Relaxed structures: Ta5Nb5Ge6

Shear strain was applied to Ta5Nb5Ge6 between [010] and [100]. The strain is the decrease of the right angle between them, in hundredths of a radian. Indices refer to the conventional cell of the ordered crystal (Cm). On the tetragonal axes of the simpler crystal in which Nb and Ta aren't told apart, [010] is of the type <110> and [100] is of the type <110>. Only the atoms relaxed in the strained cells.

Ta5Nb5Ge6 (Cm), +1.2% shear strain between [010] and [100], relaxed in PBEsol (VASP):
16
Lattice="-4.7085 -4.7058 -0.0003 4.6523 -4.6496 -0.0003 0.028 4.6697 5.9801" pbc="T T T"
Ge -3.438 -4.693 0.002
Ge 3.381 -4.658 0.001
Ge -0.018 -3.409 0.001
Nb -0.046 -7.844 1.836
Ta -1.534 -4.686 1.84
Ta 1.478 -4.666 1.839
Nb -0.01 -1.514 1.828
Ge -2.356 -2.354 2.992
Ge 2.327 -2.326 2.991
Ta -0.018 -3.184 4.13
Ta -1.508 -0.016 4.144
Ta 1.508 0.004 4.144
Nb 0.018 3.159 4.154
Nb -2.354 -2.36 5.977
Nb 2.326 -2.332 5.977
Ge -0.01 -1.285 5.979

Ta5Nb5Ge6 (Cm), +2.4% shear strain between [010] and [100], relaxed in PBEsol (VASP):
16
Lattice="-4.7365 -4.7339 -0.0003 4.6243 -4.6215 -0.0003 0.056 4.6697 5.9801" pbc="T T T"
Ge -3.466 -4.711 0.002
Ge 3.353 -4.64 0.001
Ge -0.036 -3.409 0.001
Nb -0.092 -7.844 1.836
Ta -1.562 -4.696 1.84
Ta 1.451 -4.656 1.84
Nb -0.021 -1.514 1.828
Ge -2.37 -2.368 2.992
Ge 2.313 -2.312 2.991
Ta -0.036 -3.184 4.13
Ta -1.508 -0.026 4.144
Ta 1.508 0.014 4.144
Nb 0.036 3.159 4.154
Nb -2.369 -2.374 5.977
Nb 2.312 -2.318 5.977
Ge -0.02 -1.285 5.979

Ta5Nb5Ge6 (Cm), +3.6% shear strain between [010] and [100], relaxed in PBEsol (VASP):
16
Lattice="-4.7646 -4.762 -0.0003 4.5962 -4.5934 -0.0003 0.084 4.6697 5.9801" pbc="T T T"
Ge -3.494 -4.728 0.002
Ge 3.325 -4.622 0.001
Ge -0.054 -3.409 0
Nb -0.138 -7.844 1.837
Ta -1.59 -4.706 1.84
Ta 1.423 -4.646 1.84
Nb -0.031 -1.514 1.829
Ge -2.384 -2.382 2.992
Ge 2.299 -2.298 2.99
Ta -0.053 -3.184 4.13
Ta -1.509 -0.036 4.144
Ta 1.508 0.024 4.144
Nb 0.054 3.159 4.154
Nb -2.383 -2.388 5.977
Nb 2.298 -2.304 5.977
Ge -0.03 -1.285 5.979
